Computed properties of HgZnS2 (I-42d)

The starting structure is a calculated one from the Alexandria database (agm002882731).

The geometry is from PBEsol (VASP, 450 eV cutoff) under symmetry constraints. Single-point runs followed with the hybrid HSE06 (Quantum ESPRESSO). Values from the machine-learned potential PET-OMAD-S follow a separate relaxation.

Computing times, on virtual CPUs of a shared AMD EPYC server
Method | k-points | One run
PBEsol (VASP) | 6×6×6 | not given
r2SCAN (GPAW) | 6×6×6 | 5.3 min on 8 CPUs
rMS-RPBEl (VASP) | 6×6×6 | not given
HSE06 (Quantum ESPRESSO) | 3×3×3 | not given
DD-RSH-CAM (VASP) | 3×3×3 | not given
PET-OMAD-S | n/a | under 1 s on 1 CPU
One run is the wall time to compute the 8-atom cell from scratch, at fixed geometry with those k-points, plus any analysis of its bands, orbitals and charges, which differs between methods. One run of DD-RSH-CAM (VASP) leaves out the run for its permittivity.

Spin-orbit coupling is left out of the properties listed below, though the crystal holds Hg. The formation energy's elemental references include the S8 molecule.

The crystal is tetragonal (I-42d). Its primitive cell in POSCAR format:
HgZnS2
1.0
-2.8205 2.8205 5.5523
2.8205 -2.8205 5.5523
2.8205 2.8205 -5.5523
S Zn Hg
4 2 2
Direct
0.5915 0.625 0.4665
0.375 0.8415 0.9665
0.1585 0.125 0.5335
0.875 0.4085 0.0335
0.25 0.75 0.5
0.5 0.5 0
0.75 0.25 0.5
0 0 0

At 0 K, PBEsol finds no imaginary vibration at the zone centre, though local-orbital vdW-DF-cx in the program SIESTA finds a vibration that is very soft or unstable.

Property | Method and value
Band gap (eV) | PBEsol gives 0.56, HSE06 gives 1.55
Formation energy (eV/atom) | PBEsol gives −0.488, PET-OMAD-S gives −0.503
Volume per atom (Å³) | PBEsol gives 22.09, PET-OMAD-S gives 21.98
Bulk modulus (GPa) | PBEsol gives 69, PET-OMAD-S gives 67
Harmonic-mean electron mass (m_e) | PBEsol gives 0.072
Harmonic-mean hole mass (m_e) | PBEsol gives 0.21

In PBEsol the gap is direct; the valence edge is mainly S p; the conduction edge is mainly S s, Hg s and Zn s.